Relaxed structures: CdZn3Se2Te2

In CdZn3Se2Te2, every Cd atom was replaced by Mg, Hg or Pb. Each began in the structure of CdZn3Se2Te2, and the atoms and the lattice relaxed within its symmetry.

CdZn3Se2Te2 (Cm), relaxed in PBEsol+D3(BJ) (VASP):
{"group": "Cm", "cell": {"a": 15.44, "b": 4.161, "c": 7.222, "beta": 117.7}, "sites": [["Cd", "2a", 0.007, 0, 0.6741], ["Se", "2a", 0.0608, 0, 0.3785], ["Se", "2a", 0.0704, 0.5, 0.9187], ["Te", "2a", 0.306, 0.5, 0.4764], ["Te", "2a", 0.3143, 0, 0.9779], ["Zn", "2a", 0.0065, 0.5, 0.1705], ["Zn", "2a", 0.2379, 0, 0.5729], ["Zn", "2a", 0.2472, 0.5, 0.0809]]}

CdZn3Se2Te2 (Cm), relaxed in LDA (SIESTA):
{"group": "Cm", "cell": {"a": 15.572, "b": 4.205, "c": 7.291, "beta": 117.72}, "sites": [["Cd", "2a", 0.006, 0, 0.6741], ["Se", "2a", 0.0609, 0, 0.3813], ["Se", "2a", 0.0693, 0.5, 0.9154], ["Te", "2a", 0.3059, 0.5, 0.4753], ["Te", "2a", 0.3148, 0, 0.9787], ["Zn", "2a", 0.0083, 0.5, 0.1727], ["Zn", "2a", 0.2383, 0, 0.5734], ["Zn", "2a", 0.2464, 0.5, 0.0791]]}

MgZn3Se2Te2 (Cm), relaxed in PBEsol (our DFT code):
{"group": "Cm", "cell": {"a": 15.509, "b": 4.195, "c": 7.28, "beta": 117.97}, "sites": [["Mg", "2a", 0.0132, 0, 0.6804], ["Se", "2a", 0.06, 0, 0.3808], ["Se", "2a", 0.0665, 0.5, 0.9118], ["Te", "2a", 0.3101, 0.5, 0.4803], ["Te", "2a", 0.3115, 0, 0.9757], ["Zn", "2a", 0.0052, 0.5, 0.1695], ["Zn", "2a", 0.2386, 0, 0.5693], ["Zn", "2a", 0.245, 0.5, 0.0822]]}

MgZn3Se2Te2 (Cm), relaxed in r2SCAN (our DFT code):
{"group": "Cm", "cell": {"a": 15.614, "b": 4.22, "c": 7.317, "beta": 117.91}, "sites": [["Mg", "2a", 0.0123, 0, 0.6801], ["Se", "2a", 0.0605, 0, 0.3832], ["Se", "2a", 0.0661, 0.5, 0.9097], ["Te", "2a", 0.31, 0.5, 0.4796], ["Te", "2a", 0.3119, 0, 0.9765], ["Zn", "2a", 0.0058, 0.5, 0.1702], ["Zn", "2a", 0.2388, 0, 0.5698], ["Zn", "2a", 0.2445, 0.5, 0.081]]}

MgZn3Se2Te2 (Cm), relaxed in PBEsol+D3(BJ) (VASP):
{"group": "Cm", "cell": {"a": 15.333, "b": 4.148, "c": 7.202, "beta": 118.01}, "sites": [["Mg", "2a", 0.0146, 0, 0.6811], ["Se", "2a", 0.0594, 0, 0.3798], ["Se", "2a", 0.0659, 0.5, 0.9116], ["Te", "2a", 0.3109, 0, 0.9749], ["Te", "2a", 0.3115, 0.5, 0.4822], ["Zn", "2a", 0.0043, 0.5, 0.169], ["Zn", "2a", 0.2384, 0, 0.5684], ["Zn", "2a", 0.2449, 0.5, 0.083]]}

MgZn3Se2Te2 (Cm), relaxed in LDA (SIESTA):
{"group": "Cm", "cell": {"a": 15.491, "b": 4.196, "c": 7.274, "beta": 117.94}, "sites": [["Mg", "2a", 0.0119, 0, 0.6801], ["Se", "2a", 0.0595, 0, 0.3823], ["Se", "2a", 0.0661, 0.5, 0.9095], ["Te", "2a", 0.31, 0.5, 0.48], ["Te", "2a", 0.3124, 0, 0.9763], ["Zn", "2a", 0.0069, 0.5, 0.1711], ["Zn", "2a", 0.2383, 0, 0.5692], ["Zn", "2a", 0.2451, 0.5, 0.0815]]}

HgZn3Se2Te2 (Cm), relaxed in HSE06 (our DFT code):
{"group": "Cm", "cell": {"a": 15.8, "b": 4.261, "c": 7.398, "beta": 117.69}, "sites": [["Hg", "2a", 0.497, 0.5, 0.3274], ["Se", "2a", 0.4295, 0, 0.0815], ["Se", "2a", 0.4378, 0.5, 0.6175], ["Te", "2a", 0.1846, 0.5, 0.0213], ["Te", "2a", 0.1956, 0, 0.5277], ["Zn", "2a", 0.2531, 0, 0.9229], ["Zn", "2a", 0.2611, 0.5, 0.4252], ["Zn", "2a", 0.4914, 0, 0.8265]]}

HgZn3Se2Te2 (Cm), relaxed in PBEsol (our DFT code):
{"group": "Cm", "cell": {"a": 15.621, "b": 4.213, "c": 7.311, "beta": 117.62}, "sites": [["Hg", "2a", 0.0029, 0, 0.6726], ["Se", "2a", 0.0619, 0, 0.3809], ["Se", "2a", 0.0715, 0.5, 0.9205], ["Te", "2a", 0.3035, 0.5, 0.4718], ["Te", "2a", 0.3157, 0, 0.9786], ["Zn", "2a", 0.0085, 0.5, 0.1733], ["Zn", "2a", 0.2384, 0, 0.5747], ["Zn", "2a", 0.2477, 0.5, 0.0777]]}

HgZn3Se2Te2 (Cm), relaxed in r2SCAN (our DFT code):
{"group": "Cm", "cell": {"a": 15.739, "b": 4.242, "c": 7.37, "beta": 117.6}, "sites": [["Hg", "2a", 0.0023, 0, 0.6724], ["Se", "2a", 0.0623, 0, 0.381], ["Se", "2a", 0.0718, 0.5, 0.9215], ["Te", "2a", 0.3034, 0.5, 0.4713], ["Te", "2a", 0.3157, 0, 0.9784], ["Zn", "2a", 0.0087, 0.5, 0.1733], ["Zn", "2a", 0.2384, 0, 0.5747], ["Zn", "2a", 0.2474, 0.5, 0.0774]]}

HgZn3Se2Te2 (Cm), relaxed in PBEsol+D3(BJ) (VASP):
{"group": "Cm", "cell": {"a": 15.465, "b": 4.165, "c": 7.228, "beta": 117.55}, "sites": [["Hg", "2a", 0.4977, 0.5, 0.3278], ["Se", "2a", 0.4279, 0, 0.0789], ["Se", "2a", 0.4386, 0.5, 0.6197], ["Te", "2a", 0.1835, 0.5, 0.0211], ["Te", "2a", 0.1969, 0, 0.5285], ["Zn", "2a", 0.2519, 0, 0.9225], ["Zn", "2a", 0.2622, 0.5, 0.425], ["Zn", "2a", 0.4913, 0, 0.8266]]}

HgZn3Se2Te2 (Cm), relaxed in LDA (SIESTA):
{"group": "Cm", "cell": {"a": 15.603, "b": 4.217, "c": 7.319, "beta": 117.65}, "sites": [["Hg", "2a", 0.0047, 0, 0.6738], ["Se", "2a", 0.0609, 0, 0.38], ["Se", "2a", 0.071, 0.5, 0.9198], ["Te", "2a", 0.3044, 0.5, 0.4733], ["Te", "2a", 0.3152, 0, 0.9776], ["Zn", "2a", 0.0083, 0.5, 0.1731], ["Zn", "2a", 0.2378, 0, 0.5732], ["Zn", "2a", 0.2478, 0.5, 0.0791]]}

PbZn3Se2Te2 (Cm), relaxed in HSE06 (our DFT code):
{"group": "Cm", "cell": {"a": 15.7, "b": 4.317, "c": 8.039, "beta": 119.79}, "sites": [["Pb", "2a", 0.0332, 0, 0.3691], ["Se", "2a", 0.0571, 0, 0.7711], ["Se", "2a", 0.0678, 0.5, 0.1823], ["Te", "2a", 0.2996, 0, 0.6388], ["Te", "2a", 0.3091, 0.5, 0.1388], ["Zn", "2a", 0.2363, 0, 0.917], ["Zn", "2a", 0.2483, 0.5, 0.4004], ["Zn", "2a", 0.4985, 0, 0.8326]]}

PbZn3Se2Te2 (Cm), relaxed in PBEsol (our DFT code):
{"group": "Cm", "cell": {"a": 15.478, "b": 4.268, "c": 7.931, "beta": 119.84}, "sites": [["Pb", "2a", 0.0356, 0, 0.3742], ["Se", "2a", 0.057, 0, 0.7729], ["Se", "2a", 0.0671, 0.5, 0.1798], ["Te", "2a", 0.2985, 0, 0.6383], ["Te", "2a", 0.3097, 0.5, 0.1393], ["Zn", "2a", 0.2373, 0, 0.9169], ["Zn", "2a", 0.248, 0.5, 0.399], ["Zn", "2a", 0.4968, 0, 0.8296]]}

PbZn3Se2Te2 (Cm), relaxed in r2SCAN (our DFT code):
{"group": "Cm", "cell": {"a": 15.657, "b": 4.291, "c": 8.003, "beta": 119.76}, "sites": [["Pb", "2a", 0.0334, 0, 0.3705], ["Se", "2a", 0.0574, 0, 0.7729], ["Se", "2a", 0.0683, 0.5, 0.1812], ["Te", "2a", 0.2999, 0, 0.6391], ["Te", "2a", 0.3089, 0.5, 0.1382], ["Zn", "2a", 0.2361, 0, 0.9165], ["Zn", "2a", 0.2482, 0.5, 0.3997], ["Zn", "2a", 0.4979, 0, 0.8318]]}

PbZn3Se2Te2 (Cm), relaxed in PBEsol+D3(BJ) (VASP):
{"group": "Cm", "cell": {"a": 15.273, "b": 4.21, "c": 7.854, "beta": 119.92}, "sites": [["Pb", "2a", 0.0387, 0, 0.3808], ["Se", "2a", 0.0572, 0, 0.7744], ["Se", "2a", 0.0648, 0.5, 0.1764], ["Te", "2a", 0.297, 0, 0.6374], ["Te", "2a", 0.3116, 0.5, 0.1416], ["Zn", "2a", 0.2389, 0, 0.9171], ["Zn", "2a", 0.2469, 0.5, 0.3961], ["Zn", "2a", 0.4949, 0, 0.8261]]}

PbZn3Se2Te2 (Cm), relaxed in LDA (SIESTA):
{"group": "Cm", "cell": {"a": 15.463, "b": 4.264, "c": 7.955, "beta": 120.15}, "sites": [["Pb", "2a", 0.0375, 0, 0.3765], ["Se", "2a", 0.0553, 0, 0.7677], ["Se", "2a", 0.0661, 0.5, 0.1785], ["Te", "2a", 0.2974, 0, 0.6393], ["Te", "2a", 0.3115, 0.5, 0.1423], ["Zn", "2a", 0.2372, 0, 0.9187], ["Zn", "2a", 0.2485, 0.5, 0.3986], ["Zn", "2a", 0.4965, 0, 0.8284]]}

PbZn3Se2Te2 (Cm), held on the lattice of CdZn3Se2Te2, relaxed in HSE06 (our DFT code):
{"group": "Cm", "cell": {"a": 15.787, "b": 4.26, "c": 7.396, "beta": 117.79}, "sites": [["Pb", "2a", 0.4807, 0.5, 0.3237], ["Se", "2a", 0.4215, 0, 0.0486], ["Se", "2a", 0.4391, 0.5, 0.6669], ["Te", "2a", 0.1933, 0.5, 0.0263], ["Te", "2a", 0.196, 0, 0.5093], ["Zn", "2a", 0.0034, 0.5, 0.8421], ["Zn", "2a", 0.2478, 0, 0.8973], ["Zn", "2a", 0.2683, 0.5, 0.4358]]}

PbZn3Se2Te2 (Cm), held on the lattice of CdZn3Se2Te2, relaxed in PBEsol (our DFT code):
{"group": "Cm", "cell": {"a": 15.599, "b": 4.209, "c": 7.302, "beta": 117.74}, "sites": [["Pb", "2a", 0.0233, 0, 0.6608], ["Se", "2a", 0.0699, 0, 0.3172], ["Se", "2a", 0.0702, 0.5, 0.9398], ["Te", "2a", 0.3038, 0, 0.9842], ["Te", "2a", 0.3081, 0.5, 0.4998], ["Zn", "2a", 0.2372, 0, 0.58], ["Zn", "2a", 0.2443, 0.5, 0.1062], ["Zn", "2a", 0.4933, 0, 0.162]]}

PbZn3Se2Te2 (Cm), held on the lattice of CdZn3Se2Te2, relaxed in r2SCAN (our DFT code):
{"group": "Cm", "cell": {"a": 15.718, "b": 4.24, "c": 7.362, "beta": 117.75}, "sites": [["Pb", "2a", 0.0193, 0, 0.6721], ["Se", "2a", 0.0621, 0, 0.3292], ["Se", "2a", 0.0782, 0.5, 0.9502], ["Te", "2a", 0.3038, 0.5, 0.4929], ["Te", "2a", 0.3068, 0, 0.9765], ["Zn", "2a", 0.2318, 0, 0.5675], ["Zn", "2a", 0.2517, 0.5, 0.1049], ["Zn", "2a", 0.4963, 0, 0.1569]]}

PbZn3Se2Te2 (Cm), held on the lattice of CdZn3Se2Te2, relaxed in PBEsol+D3(BJ) (VASP):
{"group": "Cm", "cell": {"a": 15.44, "b": 4.161, "c": 7.222, "beta": 117.7}, "sites": [["Pb", "2a", 0.0254, 0, 0.6402], ["Se", "2a", 0.0595, 0.5, 0.9203], ["Se", "2a", 0.0812, 0, 0.3], ["Te", "2a", 0.3024, 0, 0.0001], ["Te", "2a", 0.3117, 0.5, 0.5095], ["Zn", "2a", 0.2348, 0.5, 0.1098], ["Zn", "2a", 0.2422, 0, 0.5999], ["Zn", "2a", 0.4929, 0, 0.1701]]}

PbZn3Se2Te2 (Cm), held on the lattice of CdZn3Se2Te2, relaxed in LDA (SIESTA):
{"group": "Cm", "cell": {"a": 15.572, "b": 4.205, "c": 7.291, "beta": 117.72}, "sites": [["Pb", "2a", 0.4747, 0.5, 0.358], ["Se", "2a", 0.4205, 0.5, 0.6971], ["Se", "2a", 0.4397, 0, 0.0802], ["Te", "2a", 0.1876, 0, 0.4897], ["Te", "2a", 0.1979, 0.5, 0.0011], ["Zn", "2a", 0.0071, 0.5, 0.8328], ["Zn", "2a", 0.2579, 0.5, 0.4024], ["Zn", "2a", 0.2646, 0, 0.8886]]}
